Relaxed structures: BaPbSn2O6

Hydrostatic pressure was applied to BaPbSn2O6. The atoms and the lattice relaxed at each pressure.

BaPbSn2O6 (P4/mmm), at 5 GPa, relaxed in PBEsol (VASP):
{"group": "P4/mmm", "cell": {"a": 4.066, "c": 8.123}, "sites": [["Ba", "1c", 0.5, 0.5, 0], ["O", "1a", 0, 0, 0], ["O", "1b", 0, 0, 0.5], ["O", "4i", 0, 0.5, 0.2529], ["Pb", "1d", 0.5, 0.5, 0.5], ["Sn", "2g", 0, 0, 0.2525]]}

BaPbSn2O6 (P4/mmm), at 10 GPa, relaxed in PBEsol (VASP):
{"group": "P4/mmm", "cell": {"a": 4.031, "c": 8.053}, "sites": [["Ba", "1c", 0.5, 0.5, 0], ["O", "1a", 0, 0, 0], ["O", "1b", 0, 0, 0.5], ["O", "4i", 0, 0.5, 0.2529], ["Pb", "1d", 0.5, 0.5, 0.5], ["Sn", "2g", 0, 0, 0.2524]]}

BaPbSn2O6 (P4/mmm), at 15 GPa, relaxed in PBEsol (VASP):
{"group": "P4/mmm", "cell": {"a": 3.999, "c": 7.991}, "sites": [["Ba", "1c", 0.5, 0.5, 0], ["O", "1a", 0, 0, 0], ["O", "1b", 0, 0, 0.5], ["O", "4i", 0, 0.5, 0.253], ["Pb", "1d", 0.5, 0.5, 0.5], ["Sn", "2g", 0, 0, 0.2522]]}
